Crystal record: La2ZnVO6 (R-3)

The starting structure is Materials Project mp-1405776.

VASP relaxed the atoms and the lattice in PBE+U, with PBE PAW potentials (O, V_pv, Zn, La), a 520 eV cutoff, Gaussian smearing of 0.05 eV, U = 3.25 eV on V d and 5×5×5 k-points along the computed cell's own vectors. r2SCAN was run once at that geometry, with no U, from the same starting spins. The spins are collinear and spin–orbit coupling is left out, so no moment has an orbital part. An atom's moment is the part within a sphere round it, so the atoms' moments needn't add up to the cell's. In a test, such moments on V to Ni lay typically 0.2 to 0.4 μB from measured ordered moments. In a test, a search of spin orders like the one below ended with antiparallel spins for three in four known antiferromagnets, and with parallel ones for seven in eight ferromagnets.

Computing times, on virtual CPUs of a shared server
Method | k-points | Work | Runs | Total CPU time
PBE+U (VASP) | 5×5×5 | 1 cell of 10 atoms, relaxed | 6 | 6.1 h
r2SCAN (VASP) | 5×5×5 | 1 cell of 10 atoms, fixed geometry | 1 | 10 min
A total includes any relaxation, mostly from another method's geometry, and further runs for band edges, spin states, other properties or references, whose cells and meshes can differ.

The PBE+U formation energy is against the pure elements, each relaxed by the same method but with no U on V. It includes the fitted corrections of Wang et al. (2021) that the Materials Project uses: −0.687 eV for each O and −1.700 eV for each V. In a test on known compounds, such values lay typically 0.05 eV per atom from measured enthalpies, and over 0.18 in one case of ten. It doesn't show whether the crystal is stable against other compounds.

The crystal is trigonal (R-3). Its 10-atom cell in fractional coordinates:
a, b, c = 5.537, 5.537, 5.537 Å; α, β, γ = 61.71°, 61.71°, 61.71°
O 0.7611 0.3203 0.1609
O 0.1609 0.7611 0.3203
O 0.3203 0.1609 0.7611
O 0.2389 0.6797 0.8391
O 0.6797 0.8391 0.2389
O 0.8391 0.2389 0.6797
V 0 0 0
Zn 0.5 0.5 0.5
La 0.7503 0.7503 0.7503
La 0.2497 0.2497 0.2497

Spin moments in μB, in the same order of atoms:
PBE+U: 0.00 0.00 0.00 0.00 0.00 0.00 0.98 0.00 0.00 0.00
r2SCAN: 0.00 0.00 0.00 0.00 0.00 0.00 0.96 0.00 0.01 0.01

Property | Method and value
Net spin moment of the 10-atom cell | PBE+U gives 1.00 μB, r2SCAN gives 1.00 μB
Formation energy | PBE+U gives −3.079 eV/atom
Volume | PBE+U gives 12.46 Å³ per atom

In PBE+U the state given has parallel spins, and a gap at the computed k-points. Its spins started with sizes of 3 μB on V. The crystal was first relaxed from a start with parallel spins, and two other patterns of signs were then tried at that geometry. The first state is the one given. The nearest other had antiparallel spins that cancel, and lay within 1 meV per atom of V of it, above or below. So small a difference leaves the true order open. The relaxation kept the symmetry of the atoms and their starting spins. Any distortions of under 0.02 Å were then averaged out.